Ir2RhTe3S6 (C2/m)

Ir2RhTe3S6 was derived from RhTeS2 (R-3m) by replacing 66.7% of the Rh by Ir in an ordered pattern.

The geometry is from PBEsol (our DFT code, 420 eV cutoff) under symmetry constraints. Values from the hybrid HISS (our DFT code) and the machine-learned potential PET-OMAD-S follow a separate relaxation.

Computing times, on virtual CPUs of a shared Intel Xeon server
Method | k-points | One run
PBEsol (our DFT code) | 8×8×6 | 4.7 min on 1 CPU
SCAN+rVV10 (VASP) | 8×8×6 | not given
r2SCAN (our DFT code) | 8×8×6 | 2.6 min on 2 CPUs
HISS (our DFT code) | 8×8×6 | 2.5 min on 16 CPUs
PET-OMAD-S | n/a | under 1 s on 1 CPU
One run is the wall time to compute the 12-atom cell from scratch, at fixed geometry with those k-points, plus any analysis of its bands, orbitals and charges, which differs between methods.

A machine-learned potential finds that this structure, once disturbed, distorts and gains at least 5 meV per atom. The formation energy's elemental references include the S8 molecule. HISS tends to make a metal's bands too wide and its moments too large, so a GGA is often nearer to measurement. HISS is a doubly range-separated hybrid on PBE, with exact exchange only at middle range. The density of states is a broadened average over interpolated bands, and can be 20% or more from the value at the Fermi level itself. The k-mesh alone changes the proportions of a cell here by 1.0%, so axial ratios and single lattice constants are uncertain by about that much.

The crystal is monoclinic (C2/m). Its primitive cell in fractional coordinates:
a, b, c = 6.168, 6.168, 7.885 Å; α, β, γ = 97.49°, 105.11°, 60°
S 0.0501 0.6667 0.1506
S 0.3836 0.9999 0.1505
S 0.7169 0.3334 0.1505
S 0.6165 0.9999 0.8495
S 0.9497 0.3334 0.8495
S 0.2833 0.6667 0.8494
Ir 0 0 0
Ir 0.3333 0.3333 0
Rh 0.6667 0.6667 0
Te 0.5007 0.9986 0.5
Te 0.8326 0.3347 0.5
Te 0.1667 0.6667 0.5

At 0 K, PBEsol finds no imaginary vibration at the zone centre, though r2SCAN in our DFT code finds a vibration that is very soft or unstable.

Property | PBEsol | HISS | PET-OMAD-S
Formation energy (eV/atom) | −0.295 | n/a | −0.300
Volume per atom (Å³) | 20.90 | 20.90 | 20.94
Bulk modulus (GPa) | 103 | n/a | 96
Density of states within 0.4 eV of E_F (states/eV per atom) | 0.31 | 0.22 | n/a

It has no band gap in PBEsol, and the states at the Fermi level are mainly Te p. It has none in HISS either.